Relaxed structures: HfZr2CN2

Films of HfZr2CN2 with (010) faces were cut to different thicknesses. Each has the bulk's composition, and bare surfaces. Indices refer to the conventional cell of the ordered crystal (Imm2). The in-plane lattice was held at the bulk's, and all atoms relaxed.

HfZr2CN2 (Imm2), relaxed in PBE (Quantum ESPRESSO):
{"group": "Imm2", "cell": {"a": 3.264, "b": 4.608, "c": 9.81}, "sites": [["C", "2a", 0, 0, 0.3305], ["Hf", "2b", 0, 0.5, 0.669], ["N", "2a", 0, 0, 0.0026], ["N", "2a", 0, 0, 0.6671], ["Zr", "2b", 0, 0.5, 0.3332], ["Zr", "2b", 0, 0.5, 0.9975]]}

The (010) surface of HfZr2CN2 (Imm2), 4.6 Å film, relaxed in PBE (Quantum ESPRESSO):
12
Lattice="9.81 0 0 0 3.2644 0 0 0 15.3034" pbc="T T F"
C 1.666 1.632 6.464
N 4.908 1.632 6.517
N 8.136 1.632 6.516
Zr 0.03 0 6.559
Hf 3.261 0 6.616
Zr 6.524 0 6.592
Zr 1.619 1.632 8.711
Zr 4.935 1.632 8.744
Hf 8.166 1.632 8.687
N 0.003 0 8.786
N 3.231 0 8.787
C 6.571 0 8.839

The (010) surface of HfZr2CN2 (Imm2), 6.9 Å film, relaxed in PBE (Quantum ESPRESSO):
18
Lattice="9.81 0 0 0 3.2644 0 0 0 17.6069" pbc="T T F"
C 1.662 1.632 6.443
N 4.905 1.632 6.456
N 8.14 1.632 6.487
Zr 0.021 0 6.606
Hf 3.263 0 6.632
Zr 6.536 0 6.607
N 3.259 0 8.803
C 6.568 0 8.803
N 9.791 0 8.803
Zr 1.625 1.632 8.803
Zr 4.925 1.632 8.803
Hf 8.163 1.632 8.803
Zr 0.021 0 11.001
Hf 3.263 0 10.975
Zr 6.536 0 11
N 8.14 1.632 11.12
C 1.662 1.632 11.164
N 4.905 1.632 11.151

The (010) surface of HfZr2CN2 (Imm2), 9.2 Å film, relaxed in PBE (Quantum ESPRESSO):
24
Lattice="9.81 0 0 0 3.2644 0 0 0 19.9103" pbc="T T F"
C 1.663 1.632 6.459
N 4.899 1.632 6.511
N 8.146 1.632 6.521
Zr 0.024 0 6.584
Hf 3.263 0 6.629
Zr 6.534 0 6.612
N 3.264 0 8.729
C 6.572 0 8.748
N 9.783 0 8.698
Zr 1.622 1.632 8.846
Hf 8.153 1.632 8.844
Zr 4.939 1.632 8.868
Zr 0.034 0 11.042
Hf 3.248 0 11.067
Zr 6.527 0 11.065
C 1.667 1.632 11.162
N 4.878 1.632 11.212
N 8.169 1.632 11.182
Zr 1.629 1.632 13.298
Zr 4.929 1.632 13.326
Hf 8.168 1.632 13.281
N 3.241 0 13.389
N 9.804 0 13.399
C 6.567 0 13.452
